Crystal record: Cd4STeSe2 (Pc)

Cd4STeSe2 was built from Cd4SSe3 (Pmn21) by replacing 33.3% of the Se by Te in an ordered pattern.

Method
The geometry is from HSE06 (420 eV cutoff) under symmetry constraints. Single-point runs followed with r2SCAN+SOC. Values from r2SCAN follow a separate relaxation.

Computing times, on virtual CPUs of a shared AMD EPYC server
Method | k-points | One run
HSE06 | 2×3×3 | 1.7 min on 4 CPUs
r2SCAN | 3×4×4 | 2.3 min on 2 CPUs
r2SCAN+SOC | 3×4×4 | 2.2 min on 8 CPUs
HISS | 2×3×3 | 1.8 min on 4 CPUs
One run is the wall time to compute the 16-atom cell from scratch, at fixed geometry with those k-points, plus any analysis of its bands, orbitals and charges, which differs between methods. Semilocal runs correct the energies, forces and stresses of HSE06 and HISS for a coarse k-mesh, and a single run's time leaves them out.

The formation energy's elemental references include the S8 molecule. The HSE06 k-mesh is coarse, which can put its gap about 0.05 eV off.

Structure
Monoclinic, Pc (No. 7), with a = 7.136 Å, b = 7.572 Å, c = 11.287 Å, β = 129.2°
S 2a (0.879, 0.167, 0.4987)
Se 2a (0.381, 0.162, 0.0014), 2a (0.629, 0.674, 0.2506)
Te 2a (0.127, 0.335, 0.2492)
Cd 2a (0.997, 0.149, 0.9908), 2a (0.531, 0.163, 0.5092), 2a (0.248, 0.688, 0.2436), 2a (0.738, 0.335, 0.2566)

Properties
Property | HSE06 | r2SCAN | r2SCAN+SOC
Band gap (eV) | 1.59 | 1.17 | 1.04
Formation energy (eV/atom) | −0.719 | −0.719 | n/a
Volume per atom (Å³) | 29.53 | 29.42 | n/a
Harmonic-mean electron mass (m_e) | n/a | 0.108 | n/a
Harmonic-mean hole mass (m_e) | n/a | 0.30 | n/a

In HSE06 the gap is direct. PBEsol in a DFT program disagrees on the band gap, giving 0.62 eV. The hybrid HISS in a DFT program disagrees on the band gap, giving 2.01 eV.

Stability
At 0 K, HSE06 finds no imaginary vibration at the zone centre. Its HSE06 energy of mixing from Cd4SSe3 and Cd4STe3 in the Pmn21 structure is +6 meV/atom.